Cu2ZnAlGa (Fmm2)

This crystal was built from Cu2ZnAl2 (Pmmn) by replacing 50% of the Al by Ga in an ordered pattern.

How was it computed?
Structure relaxed by r2SCAN in the program VASP. Relaxed separately: the machine-learned potential SevenNet-l3i5.

Computing times, on virtual CPUs of a shared Intel Xeon server
Method | k-points | One run
r2SCAN (VASP) | 5×5×5 | not given
r2SCAN (GPAW) | 5×5×5 | 69 min on 8 CPUs
OFR2 (VASP) | 5×5×5 | not given
SevenNet-l3i5 | n/a | 1.2 s on 1 CPU
One run is the wall time to compute the 20-atom cell from scratch, at fixed geometry with those k-points, plus any analysis of its bands, orbitals and charges, which differs between methods.

The density of states is a broadened average over interpolated bands, and can be 20% or more from the value at the Fermi level itself.

Where are the atoms?
The crystal is orthorhombic (Fmm2). Its primitive cell in extended XYZ format, in Å:
20
Lattice="-4.0773 4.0956 0 4.0773 4.0956 0 0 -4.0956 -8.6307" pbc="T T T"
Ga 0 -2.048 -4.323
Ga 0 2.048 -1.555
Ga -2.039 0 -7.083
Ga 2.039 0 -7.083
Al 0 2.048 -4.333
Al 2.039 4.096 -4.299
Al -2.039 4.096 -4.299
Al 0 6.143 -1.532
Cu 0 4.097 -8.564
Cu 0 -0.001 -8.564
Cu -2.034 2.048 -0.071
Cu 2.034 2.048 -0.071
Cu 0 4.087 -5.717
Cu 0 0.008 -5.717
Cu -2.035 2.048 -2.913
Cu 2.035 2.048 -2.913
Zn 0 -2.048 -7.075
Zn 0 2.048 -7.099
Zn 2.039 4.096 -1.548
Zn -2.039 4.096 -1.548

What does the calculation predict?
Formation energy (eV/atom): r2SCAN gives −0.129, SevenNet-l3i5 gives −0.134
Volume per atom (Å³): r2SCAN gives 14.41, SevenNet-l3i5 gives 14.91
Bulk modulus (GPa): SevenNet-l3i5 gives 97
Density of states within 0.4 eV of E_F (states/eV per atom): r2SCAN gives 0.25

It has no band gap in r2SCAN.

What is known of its stability?
At 0 K, SevenNet-l3i5 finds no imaginary vibration in a supercell of 80 atoms.